Relaxed structures: P3N5

The amount of Si in P3N5 was varied, by putting it in place of one P atom (4-fold site) in cells of 32 and 16 atoms. In each cell the atoms and the lattice relaxed.

Si substituting for P (4-fold site) in P3N5 (Imm2), 8.33% Si, relaxed in r2SCAN (VASP):
32
Lattice="-5.2491 -0.0018 4.4406 -5.2488 -0.0004 -4.4402 -1.3136 -6.4495 -2.2192" pbc="T T T"
N -5.227 -6.446 -4.416
P -6.555 -2.345 -4.235
P -3.94 -6.449 -3.535
N -7.872 -2.9 -3.24
N -5.244 -2.913 -3.235
N -9.187 -5.065 -2.566
N -6.567 -5.106 -2.589
N -3.942 -5.119 -2.54
N -6.496 -0.005 -2.302
P -10.487 -4.09 -2.022
P -7.886 -4.093 -2.032
P -5.254 -4.107 -2.017
P -2.62 -4.114 -2
Si -7.872 -0.004 -1.396
P -5.254 -0.001 -1.378
N -6.565 -3.55 -1.024
N -9.189 -3.509 -1.017
N -3.938 -3.54 -1.012
N -1.307 -3.537 -1.015
N -5.253 -1.345 -0.369
N -7.869 -1.374 -0.319
N -10.498 -1.339 -0.343
N -2.625 -1.344 -0.347
N -7.894 -6.44 0.036
P -9.173 -2.354 0.214
P -6.575 -2.362 0.197
P -3.943 -2.341 0.195
N -7.874 -2.956 1.211
N -5.258 -2.901 1.196
N -6.553 -5.115 1.877
N -4.006 -0.013 2.15
P -5.244 -0.003 3.078

Si substituting for P (4-fold site) in P3N5 (Imm2), 8.33% Si, relaxed in PBE (VASP):
32
Lattice="-5.2856 -0.002 4.5072 -5.2856 -0.0005 -4.5072 -1.3229 -6.5329 -2.2525" pbc="T T T"
N -5.263 -6.528 -4.455
P -6.601 -2.381 -4.309
P -3.967 -6.532 -3.563
N -7.927 -2.956 -3.314
N -5.281 -2.971 -3.31
N -6.613 -5.172 -2.617
N -3.97 -5.186 -2.566
N -9.251 -5.13 -2.597
N -6.542 -0.007 -2.309
P -5.291 -4.154 -2.058
P -10.561 -4.137 -2.064
P -7.941 -4.14 -2.074
P -2.639 -4.159 -2.042
Si -7.927 -0.005 -1.392
P -5.291 -0.001 -1.375
N -6.61 -3.577 -1.065
N -3.965 -3.565 -1.054
N -1.317 -3.562 -1.057
N -9.253 -3.536 -1.06
N -5.289 -1.362 -0.363
N -10.571 -1.356 -0.336
N -7.925 -1.394 -0.316
N -2.643 -1.361 -0.34
N -7.95 -6.523 0.064
P -9.238 -2.393 0.205
P -6.621 -2.399 0.189
P -3.97 -2.378 0.187
N -7.929 -3.015 1.201
N -5.295 -2.958 1.188
N -6.599 -5.181 1.918
N -4.034 -0.013 2.211
P -5.28 -0.003 3.149

Si substituting for P (4-fold site) in P3N5 (Imm2), 16.7% Si, relaxed in r2SCAN (VASP):
16
Lattice="-2.6363 0 4.4531 -2.6371 0 -4.4536 1.3181 -6.4623 -2.2265" pbc="T T T"
N -2.635 -2.957 -3.24
N -1.315 -5.121 -2.582
N -3.914 0 -2.272
N -1.359 0 -2.283
P -2.645 -4.116 -2.012
P 0.008 -4.102 -2.021
P -2.634 0 -1.4
N -3.953 -3.505 -1.013
N -1.319 -3.55 -1.021
N -2.633 -1.341 -0.355
N -0.005 -1.386 -0.32
P -1.31 -2.36 0.205
P -3.963 -2.346 0.215
N -2.637 -2.912 1.206
N -1.323 -5.076 1.906
Si -2.64 0 3.091

Si substituting for P (4-fold site) in P3N5 (Imm2), 16.7% Si, relaxed in PBE (VASP):
16
Lattice="-2.655 0 4.5165 -2.6556 0 -4.5169 1.3275 -6.5501 -2.2583" pbc="T T T"
N -2.653 -3.016 -3.312
N -1.324 -5.19 -2.607
N -3.943 0 -2.276
N -1.368 0 -2.287
P -2.663 -4.165 -2.052
P 0.008 -4.152 -2.06
P -2.652 0 -1.396
N -1.329 -3.579 -1.06
N -3.981 -3.535 -1.053
N -2.651 -1.36 -0.349
N -0.005 -1.406 -0.316
P -3.991 -2.385 0.206
P -1.32 -2.398 0.198
N -2.656 -2.971 1.198
N -1.333 -5.144 1.942
Si -2.658 0 3.161
